Crystal record: Nb3Mo3N4 (P4mm)

The starting structure is that of Ta3Mo3N4 (P4mm), with Ta replaced by Nb.

Method
Structure relaxed by PBEsol in the program Quantum ESPRESSO. Relaxed separately: the machine-learned potential SevenNet-0 and PBE (VASP).

Computing times, on virtual CPUs of a shared server
Method | k-points | One run
PBEsol (Quantum ESPRESSO) | 10×10×2 | 99 s on 8 CPUs
PBE (VASP) | 10×10×2 | not given
SCAN (VASP) | 10×10×2 | not given
SevenNet-0 | n/a | under 1 s on 1 CPU
One run is the wall time to compute the 10-atom cell from scratch, at fixed geometry with those k-points, plus any analysis of its bands, orbitals and charges, which differs between methods.

The density of states is a broadened average over interpolated bands, and can be 20% or more from the value at the Fermi level itself.

Structure
The crystal is tetragonal (P4mm). Its primitive cell in POSCAR format:
Nb3Mo3N4
1.0
3.0207 0 0
0 3.0207 0
0 0 12.4766
N Nb Mo
4 3 3
Direct
0.5 0.5 0.3243
0 0 0.8285
0 0 0.1726
0.5 0.5 0.6731
0 0 0.6483
0 0 0.3511
0.5 0.5 0.8502
0 0 0.0037
0.5 0.5 0.4994
0.5 0.5 0.1488

Properties
Method | Formation energy (eV/atom) | Bulk modulus (GPa) | Density of states within 0.4 eV of E_F (states/eV per atom)
PBEsol | −0.916 | n/a | 0.37
SevenNet-0 | −0.742 | 242 | n/a
PBE | −0.687 | n/a | 0.39

Stability
At 0 K, SevenNet-0 finds no imaginary vibration in a supercell of 40 atoms.